Relaxed structures: NbMnNiAl

In NbMnNiAl, a fraction x of the Al atoms was replaced by Ga. Every composition used one cell of 16 atoms with 4 of these sites, and the atoms and the lattice relaxed.

Nb4Mn4Ni4Al3Ga (P-43m), relaxed in LDA (our DFT code):
{"group": "P-43m", "cell": {"a": 5.867}, "sites": [["Al", "3d", 0, 0, 0.5], ["Ga", "1b", 0.5, 0.5, 0.5], ["Mn", "4e", 0.2497, 0.2497, 0.7503], ["Nb", "1a", 0, 0, 0], ["Nb", "3c", 0, 0.5, 0.5], ["Ni", "4e", 0.2495, 0.2495, 0.2495]]}

Nb2Mn2Ni2AlGa (P-4m2), relaxed in r2SCAN (our DFT code):
{"group": "P-4m2", "cell": {"a": 4.205, "c": 5.95}, "sites": [["Al", "1b", 0.5, 0.5, 0], ["Ga", "1d", 0, 0, 0.5], ["Mn", "2g", 0, 0.5, 0.249], ["Nb", "1a", 0, 0, 0], ["Nb", "1c", 0.5, 0.5, 0.5], ["Ni", "2g", 0, 0.5, 0.7512]]}

Nb2Mn2Ni2AlGa (P-4m2), relaxed in PBEsol (VASP):
{"group": "P-4m2", "cell": {"a": 4.183, "c": 5.919}, "sites": [["Al", "1b", 0.5, 0.5, 0], ["Ga", "1d", 0, 0, 0.5], ["Mn", "2g", 0, 0.5, 0.2493], ["Nb", "1a", 0, 0, 0], ["Nb", "1c", 0.5, 0.5, 0.5], ["Ni", "2g", 0, 0.5, 0.7511]]}

Nb2Mn2Ni2AlGa (P-4m2), relaxed in LDA (our DFT code):
{"group": "P-4m2", "cell": {"a": 4.146, "c": 5.867}, "sites": [["Al", "1b", 0.5, 0.5, 0], ["Ga", "1d", 0, 0, 0.5], ["Mn", "2g", 0, 0.5, 0.2493], ["Nb", "1a", 0, 0, 0], ["Nb", "1c", 0.5, 0.5, 0.5], ["Ni", "2g", 0, 0.5, 0.751]]}

Nb4Mn4Ni4AlGa3 (P-43m), relaxed in PBEsol (VASP):
{"group": "P-43m", "cell": {"a": 5.915}, "sites": [["Al", "1a", 0, 0, 0], ["Ga", "3c", 0, 0.5, 0.5], ["Mn", "4e", 0.2496, 0.2496, 0.2496], ["Nb", "1b", 0.5, 0.5, 0.5], ["Nb", "3d", 0, 0, 0.5], ["Ni", "4e", 0.2494, 0.2494, 0.7506]]}

Nb4Mn4Ni4AlGa3 (P-43m), relaxed in LDA (our DFT code):
{"group": "P-43m", "cell": {"a": 5.862}, "sites": [["Al", "1a", 0, 0, 0], ["Ga", "3c", 0, 0.5, 0.5], ["Mn", "4e", 0.2496, 0.2496, 0.2496], ["Nb", "1b", 0.5, 0.5, 0.5], ["Nb", "3d", 0, 0, 0.5], ["Ni", "4e", 0.2495, 0.2495, 0.7505]]}

NbMnNiGa (F-43m), relaxed in r2SCAN (our DFT code):
{"group": "F-43m", "cell": {"a": 5.945}, "sites": [["Ga", "4b", 0, 0, 0.5], ["Mn", "4d", 0.25, 0.25, 0.75], ["Nb", "4a", 0, 0, 0], ["Ni", "4c", 0.25, 0.25, 0.25]]}

NbMnNiGa (F-43m), relaxed in PBEsol (VASP):
{"group": "F-43m", "cell": {"a": 5.913}, "sites": [["Ga", "4b", 0, 0, 0.5], ["Mn", "4d", 0.25, 0.25, 0.75], ["Nb", "4a", 0, 0, 0], ["Ni", "4c", 0.25, 0.25, 0.25]]}

NbMnNiGa (F-43m), relaxed in LDA (our DFT code):
{"group": "F-43m", "cell": {"a": 5.86}, "sites": [["Ga", "4b", 0, 0, 0.5], ["Mn", "4d", 0.25, 0.25, 0.75], ["Nb", "4a", 0, 0, 0], ["Ni", "4c", 0.25, 0.25, 0.25]]}
